Relaxed structures: Cu2STe

The amount of Sb in Cu2STe was varied, by putting it in place of one S atom in cells of 64, 32 and 16 atoms. In each cell the atoms and the lattice relaxed.

Sb substituting for S in Cu2STe (P4mm), 6.25% Sb, relaxed in PBE+D3(BJ):
{"group": "I4mm", "cell": {"a": 14.738, "c": 10.909}, "sites": [["Cu", "8d", 0, 0.1252, 0.6376], ["Cu", "8d", 0, 0.1252, 0.1267], ["Cu", "8d", 0, 0.3738, 0.1384], ["Cu", "8d", 0, 0.3758, 0.636], ["Cu", "16e", 0.1246, 0.2491, 0.1342], ["Cu", "16e", 0.1247, 0.252, 0.6387], ["S", "2a", 0, 0, 0.762], ["S", "4b", 0, 0.5, 0.2621], ["S", "8c", 0.2494, 0.2494, 0.2595], ["S", "8d", 0, 0.2456, 0.26], ["S", "8d", 0, 0.2508, 0.7622], ["Sb", "2a", 0, 0, 0.3038], ["Te", "8c", 0.1263, 0.1263, 0.4676], ["Te", "8c", 0.1268, 0.1268, 0.9611], ["Te", "16e", 0.1242, 0.3757, 0.4663]]}

Sb substituting for S in Cu2STe (P4mm), 12.5% Sb, relaxed in PBE+D3(BJ):
{"group": "I4mm", "cell": {"a": 10.414, "c": 11.017}, "sites": [["Cu", "8c", 0.1256, 0.1256, 0.7654], ["Cu", "8c", 0.1257, 0.1257, 0.2505], ["Cu", "16e", 0.1241, 0.3727, 0.2618], ["S", "2a", 0, 0, 0.8886], ["S", "4b", 0, 0.5, 0.3818], ["S", "8c", 0.2455, 0.2455, 0.3851], ["Sb", "2a", 0, 0, 0.4253], ["Te", "8d", 0, 0.2486, 0.5938], ["Te", "8d", 0, 0.2541, 0.0874]]}

Sb substituting for S in Cu2STe (P4mm), 25% Sb, relaxed in PBE+D3(BJ) (doubtful):
{"group": "I4mm", "cell": {"a": 7.343, "c": 11.244}, "sites": [["Cu", "8d", 0, 0.249, 0.0082], ["Cu", "8d", 0, 0.2535, 0.5087], ["S", "2a", 0, 0, 0.1297], ["S", "4b", 0, 0.5, 0.1318], ["Sb", "2a", 0, 0, 0.6747], ["Te", "8c", 0.2464, 0.2464, 0.3411]]}
